Relaxed structures: TaNiAl2

In TaNiAl2, every Ni atom was replaced by Co, Cu or Pt. Each began in the structure of TaNiAl2, and the atoms and the lattice relaxed within its symmetry.

TaNiAl2 (I4/mmm), unstable to distortion according to a learned potential, relaxed in PBEsol (VASP):
{"group": "I4/mmm", "cell": {"a": 3.85, "c": 7.792}, "sites": [["Al", "4d", 0, 0.5, 0.25], ["Ni", "2b", 0, 0, 0.5], ["Ta", "2a", 0, 0, 0]]}

TaNiAl2 (I4/mmm), unstable to distortion according to a learned potential, relaxed in r2SCAN (VASP):
{"group": "I4/mmm", "cell": {"a": 3.856, "c": 7.814}, "sites": [["Al", "4d", 0, 0.5, 0.25], ["Ni", "2b", 0, 0, 0.5], ["Ta", "2a", 0, 0, 0]]}

TaCuAl2 (I4/mmm), unstable to distortion according to a learned potential, relaxed in PBEsol (VASP):
{"group": "I4/mmm", "cell": {"a": 3.778, "c": 8.485}, "sites": [["Al", "4d", 0, 0.5, 0.25], ["Cu", "2b", 0, 0, 0.5], ["Ta", "2a", 0, 0, 0]]}

TaPtAl2 (I4/mmm), unstable to distortion according to a learned potential, relaxed in PBEsol (VASP):
{"group": "I4/mmm", "cell": {"a": 3.983, "c": 7.81}, "sites": [["Al", "4d", 0, 0.5, 0.25], ["Pt", "2b", 0, 0, 0.5], ["Ta", "2a", 0, 0, 0]]}

TaPtAl2 (I4/mmm), unstable to distortion according to a learned potential, relaxed in r2SCAN (VASP):
{"group": "I4/mmm", "cell": {"a": 3.99, "c": 7.848}, "sites": [["Al", "4d", 0, 0.5, 0.25], ["Pt", "2b", 0, 0, 0.5], ["Ta", "2a", 0, 0, 0]]}

TaPtAl2 (I4/mmm), held on the lattice of TaNiAl2, relaxed in PBEsol (VASP):
{"group": "I4/mmm", "cell": {"a": 3.85, "c": 7.79}, "sites": [["Al", "4d", 0, 0.5, 0.25], ["Pt", "2b", 0, 0, 0.5], ["Ta", "2a", 0, 0, 0]]}
